Crystal record: Sn3BrI5 (P3m1)

This crystal was derived from Ge3BrI5 (P3m1; itself made from GeI2 by substitution) by replacing Ge by Sn.

Our DFT code relaxed the cell in rVV10, with our DFT code's soft PAW datasets, plane waves to 420 eV, Gaussian smearing of 0.02 eV. That geometry also served for the hybrid HSE06@PBE (GPAW). A copy was also relaxed with r2SCAN+rVV10 (our DFT code).

Computing times, on virtual CPUs of a shared Intel Xeon (Granite Rapids) server
Method | k-points | One run
rVV10 (our DFT code) | 7×7×1 | 87 s on 1 CPU
r2SCAN+rVV10 (our DFT code) | 7×7×1 | 64 s on 1 CPU
HSE06@PBE (GPAW) | 4×4×1 | not given
One run is the wall time to compute the 9-atom cell from scratch, at fixed geometry with those k-points, plus any analysis of its bands, orbitals and charges, which differs between methods.

The HSE06@PBE k-mesh misses a band edge, which was reached by a step of 0.16 eV along the rVV10 bands. Spin-orbit coupling is left out of the properties listed below, though the crystal holds I. The formation energy's elemental references include the Br2 molecule and the I2 molecule. The geometry comes from the rVV10 functional, which tends to make lattice constants too large, by up to about 3%.

The crystal is trigonal (P3m1). Its primitive cell in POSCAR format:
Sn3BrI5
1.0
2.2544 -3.9047 0
-4.5088 0 0
0 0 -20.6416
Sn Br I
3 1 5
Direct
0.3333 0.6667 0.0106
0.6667 0.3333 0.6681
0 0 0.3263
0 0 0.0879
0.3333 0.6667 0.7609
0.3333 0.6667 0.234
0.6667 0.3333 0.9175
0.6667 0.3333 0.4191
0 0 0.5756

Property | rVV10 | HSE06@PBE | r2SCAN+rVV10
Band gap (eV) | 1.51 | 2.19 | 1.87
Formation energy (eV/atom) | −0.911 | n/a | −0.826
Volume per atom (Å³) | 40.38 | n/a | 39.65
Bulk modulus (GPa) | 17 | n/a | 15
Harmonic-mean electron mass (m_e) | 0.391 | n/a | 0.460

In rVV10 the gap is direct; the valence edge is mainly I p and Sn s; the conduction edge is mainly Sn p.

At 0 K, rVV10 finds no imaginary vibration at the zone centre.